Relaxed structures: PdSe2

In PdSe2, one Pd atom in 8 was replaced by Be, Er or Lu. All runs used one cell of 24 atoms, in which the atoms and the lattice relaxed.

Be substituting for Pd in PdSe2 (Pbca), 1 in 8, relaxed in PBEsol:
{"group": "R-3", "cell": {"a": 8.637, "c": 21.068}, "sites": [["Be", "3a", 0, 0, 0], ["Pd", "3b", 0, 0, 0.5], ["Pd", "9d", 0, 0.5, 0.5], ["Pd", "9e", 0, 0.5, 0], ["Se", "6c", 0, 0, 0.1901], ["Se", "6c", 0, 0, 0.3098], ["Se", "18f", 0.0077, 0.2453, 0.0605], ["Se", "18f", 0.0134, 0.2572, 0.5641]]}

Lu substituting for Pd in PdSe2 (Pbca), 1 in 8, relaxed in PBEsol:
24
Lattice="-6.1982 -0.0347 -6.1995 6.2336 -0.0003 -6.2349 6.1985 -6.1992 -0.0353" pbc="T T T"
Se 2.38 -2.379 -10.09
Se 6.985 -5.472 -9.919
Se 3.841 -3.841 -8.628
Se -0.709 -0.73 -8.597
Se 6.929 -3.837 -6.979
Se 0.763 -3.683 -6.987
Se -3.648 -0.787 -6.962
Se 2.397 -0.744 -6.93
Pd 3.117 -3.117 -6.235
Pd 0.018 -0.017 -6.217
Se 3.837 -5.49 -5.54
Se 9.881 -5.447 -5.507
Se 5.471 -2.551 -5.483
Se -0.695 -2.397 -5.491
Se 6.943 -5.504 -3.873
Se 2.393 -2.393 -3.842
Pd 0 -3.117 -3.117
Pd 6.216 -3.1 -3.135
Pd -3.099 -0.017 -3.1
Pd 3.117 0 -3.117
Se -0.751 -0.763 -2.551
Se 3.854 -3.855 -2.38
Pd 3.099 -3.1 -0.018
Lu 0 0 0
